Relaxed structures: HfSn3O8

One point defect at a time was put into HfSn3O8: O vacancy (site 2 of 3); Sn vacancy (site 1 of 2); Sn vacancy (site 2 of 2). The perfect cell has 24 atoms. Its lattice was held, and the atoms relaxed.

HfSn3O8 (Immm), relaxed in PBEsol (our DFT code):
{"group": "Immm", "cell": {"a": 6.43, "b": 6.759, "c": 6.785}, "sites": [["Hf", "2d", 0, 0.5, 0], ["O", "4i", 0, 0, 0.1937], ["O", "4j", 0, 0.5, 0.3055], ["O", "8n", 0.2493, 0.1947, 0.5], ["Sn", "2c", 0, 0, 0.5], ["Sn", "4e", 0.248, 0.5, 0.5]]}

A neutral O vacancy (site 2 of 3) in HfSn3O8 (Immm), 24-atom cell, relaxed in PBEsol (our DFT code):
23
Lattice="-6.4297 0 0 0 -6.7591 0 0 0 6.7846" pbc="T T T"
Sn -4.842 -6.753 0
O -4.834 -4.689 0
O -1.658 -4.698 0
Sn -3.246 -3.362 0
Hf -0.027 -3.396 0
O -4.853 -2.063 0
O -1.636 -2.072 0
Sn -1.635 -0.011 0
O -0.018 -6.751 1.313
O -3.247 -0.026 1.34
O -3.259 -3.343 2.08
O -0.035 -3.336 2.066
Hf -3.025 -6.545 3.392
O -4.773 -5.457 3.392
O -1.498 -5.389 3.392
Sn -4.882 -3.416 3.392
Sn -1.631 -3.344 3.392
O -1.647 -1.309 3.392
Sn -6.164 -0.377 3.392
O -3.259 -3.343 4.705
O -0.035 -3.336 4.718
O -3.247 -0.026 5.445
O -0.018 -6.751 5.472

A neutral O vacancy (site 2 of 3) in HfSn3O8 (Immm), 24-atom cell, relaxed in r2SCAN (VASP):
23
Lattice="-6.4188 0 0 0 -6.7525 0 0 0 6.7752" pbc="T T T"
Sn -4.832 -6.749 0
O -4.826 -4.69 0
O -1.65 -4.702 0
Sn -3.237 -3.367 0
Hf -0.026 -3.395 0
O -4.841 -2.064 0
O -1.631 -2.07 0
Sn -1.63 -0.015 0
O -0.017 -6.751 1.311
O -3.24 -0.025 1.339
O -3.243 -3.353 2.073
O -0.039 -3.348 2.057
Hf -3.04 -6.546 3.388
O -4.765 -5.427 3.388
O -1.495 -5.403 3.388
Sn -4.87 -3.357 3.388
Sn -1.623 -3.348 3.388
O -1.645 -1.308 3.388
Sn -6.182 -0.321 3.388
O -3.243 -3.353 4.702
O -0.039 -3.348 4.718
O -3.24 -0.025 5.436
O -0.017 -6.751 5.465

A neutral Sn vacancy (site 1 of 2) in HfSn3O8 (Immm), 24-atom cell, spin-polarized, relaxed in PBEsol (our DFT code):
23
Lattice="-6.4297 0 0 0 -6.7591 0 0 0 6.7846" pbc="T T T"
O -4.751 -4.699 0.015
O -1.709 -4.699 0.015
Hf -0.015 -3.507 0.015
Sn -3.23 -3.314 0.015
O -4.897 -2.086 0.016
O -1.563 -2.086 0.016
Sn -4.801 -0.023 0.016
Sn -1.659 -0.023 0.016
O -0.015 -6.646 1.229
O -3.23 -0.093 1.326
O -0.015 -3.489 2.082
O -3.23 -3.225 2.08
O -4.489 -5.312 3.41
O -1.971 -5.312 3.41
Sn -4.874 -3.344 3.407
Sn -1.585 -3.344 3.407
O -4.858 -1.351 3.408
O -1.602 -1.351 3.408
Hf -3.23 -0.174 3.408
O -0.015 -3.488 4.732
O -3.23 -3.225 4.735
O -3.23 -0.095 5.49
O -0.015 -6.646 5.587

A neutral Sn vacancy (site 2 of 2) in HfSn3O8 (Immm), 24-atom cell, spin-polarized, relaxed in PBEsol (our DFT code):
23
Lattice="-6.4297 0 0 0 -6.7591 0 0 0 6.7846" pbc="T T T"
O -4.528 -4.82 0.021
Hf -6.388 -4.043 0.01
Sn -3.306 -3.206 0.039
O -1.851 -4.645 0.123
O -3.336 -0.377 1.209
O -6.216 -6.19 1.442
O -6.416 -3.413 2.079
O -3.226 -3.121 2.134
Hf -3.142 -0.055 3.114
O -4.699 -5.361 3.293
O -1.711 -5.356 3.375
Sn -4.83 -3.301 3.428
Sn -1.59 -3.289 3.411
O -1.447 -1.22 3.4
O -4.932 -1.217 3.489
Sn -6.428 -6.514 3.562
O -6.429 -3.493 4.734
O -3.213 -3.264 4.725
O -3.608 -0.428 5.134
O -6.37 -6.189 5.578
Sn -4.863 -0.158 6.749
O -1.409 -2.472 6.776
O -5.077 -2.232 6.777

A neutral Sn vacancy (site 2 of 2) in HfSn3O8 (Immm), 24-atom cell, spin-polarized, relaxed in r2SCAN (VASP):
23
Lattice="-6.4188 0 0 0 -6.7525 0 0 0 6.7752" pbc="T T T"
Sn -3.311 -3.222 0.005
O -4.544 -4.814 0.058
O -1.817 -4.6 0.071
O -3.314 -0.349 1.233
O -6.211 -6.289 1.503
O -0.018 -3.399 2.026
O -3.223 -3.153 2.088
Hf -3.163 -0.025 3.126
O -4.746 -5.357 3.279
O -1.694 -5.367 3.389
Sn -4.839 -3.295 3.38
Sn -1.604 -3.304 3.375
O -1.478 -1.237 3.394
O -4.904 -1.231 3.522
Sn -0.011 -6.566 3.635
O -0.019 -3.464 4.709
O -3.218 -3.278 4.699
O -3.499 -0.399 5.194
O -6.356 -6.227 5.62
Hf -6.349 -3.988 6.731
O -1.409 -2.358 6.743
O -5.051 -2.214 6.739
Sn -4.821 -0.155 6.753
